Tetragonal YNbO4 from first principles

This crystal was built from GdVO4 (I41/amd) by replacing V by Nb, then replacing Gd by Y.

How was it computed?
PBEsol: plane-wave DFT (VASP), gave the structure
HSE06: hybrid DFT (VASP), at the PBEsol geometry
SevenNet-0: machine-learned potential, relaxed for itself

Computing times, on virtual CPUs of a shared Intel Xeon server
Method | k-points | One run
PBEsol (VASP) | 5×5×5 | 60 s on 4 CPUs
r2SCAN (VASP) | 5×5×5 | 60 s on 4 CPUs
HSE06 (VASP) | 3×3×3 | 6.7 min on 8 CPUs
N12-SX (VASP) | 3×3×3 | 6.4 min on 8 CPUs
SevenNet-0 | n/a | under 1 s on 1 CPU
One run is the wall time to compute the 12-atom cell from scratch, at fixed geometry with those k-points, plus any analysis of its bands, orbitals and charges, which differs between methods.

Where are the atoms?
The crystal is tetragonal (I41/amd). Its primitive cell in POSCAR format:
YNbO4
1.0
-3.6107 3.6107 3.3044
3.6107 -3.6107 3.3044
3.6107 3.6107 -3.3044
O Nb Y
8 2 2
Direct
0.1248 0.3171 0.8077
0.6252 0.9329 0.6923
0.0671 0.7594 0.6923
0.6829 0.4906 0.8077
0.5094 0.3171 0.1923
0.2406 0.9329 0.3077
0.0671 0.3748 0.3077
0.6829 0.8752 0.1923
0.5 0.5 0
0.25 0.75 0.5
0.75 0.25 0.5
0 0 0

Y has 8 O at 2.27 to 2.51 Å; Nb has 4 O at 1.84 Å.

What does the calculation predict?
Property | Method and value
Band gap (eV) | PBEsol gives 4.07, HSE06 gives 5.69
Formation energy (eV/atom) | PBEsol gives −3.181, SevenNet-0 gives −3.038
Volume per atom (Å³) | PBEsol gives 14.36, SevenNet-0 gives 15.17
Bulk modulus (GPa) | SevenNet-0 gives 121
Harmonic-mean electron mass (m_e) | PBEsol gives 0.989
Harmonic-mean hole mass (m_e) | PBEsol gives 1.49

In PBEsol the gap is direct; the valence edge is mainly O p; the conduction edge is mainly Nb d and Y d.

What has been measured?
A sample of this composition has been made, with a cell that fits C2/c (quoted by Mindat.org (n.d.)).

What is known of its stability?
At 0 K, SevenNet-0 finds no imaginary vibration at the zone centre.